Computed properties of RbNiFeAs2 (I-4m2)

This crystal was derived from KNiFeAs2 (I-4m2; itself made from KFe2As2 by substitution) by replacing K by Rb.

Method
We optimised the atoms and lattice with plane-wave PBE in VASP, keeping the symmetry. We then ran LAK (VASP) on the result. For comparison we relaxed it with the machine-learned potential PET-OMat-S.

Computing times, on virtual CPUs of a shared server
Method | k-points | One run
PBE (VASP) | 9×9×9 | 93 s on 1 CPU
LAK (VASP) | 9×9×9 | 9.8 min on 2 CPUs
PET-OMat-S | n/a | under 1 s on 1 CPU
One run is the wall time to compute the 5-atom cell from scratch, at fixed geometry with those k-points, plus any analysis of its bands, orbitals and charges, which differs between methods.

The density of states is a broadened average over interpolated bands, and can be 20% or more from the value at the Fermi level itself. The properties listed below are for a state with no moment on Fe or Ni. The k-mesh alone can make changes of about 3% in the density of states, so its trend here is hardly resolved.

Properties
Formation energy (eV/atom): PBE gives −0.362, PET-OMat-S gives −0.350
Volume per atom (Å³): PBE gives 21.11, PET-OMat-S gives 21.07
Bulk modulus (GPa): PET-OMat-S gives 39
Density of states at E_F (states/eV per atom): PBE gives 0.52, LAK gives 0.42

It has no band gap in PBE, and the states at the Fermi level are mainly Fe d and Ni d.

Stability
At 0 K, PET-OMat-S finds no imaginary vibration in a supercell of 20 atoms.

Structure
The crystal is tetragonal (I-4m2). Its primitive cell in JSON:
{"lattice_angstrom": [[0.0, -3.8171, 0.0], [-3.8171, 0.0, 0.0], [1.9085, -1.9085, -7.2447]], "species": ["Rb", "Fe", "Ni", "As", "As"], "fractional": [[0.0, 0.0, 0.0], [0.75, 0.75, 0.5], [0.25, 0.25, 0.5], [0.6576, 0.3424, 0.6848], [0.3424, 0.6576, 0.3152]]}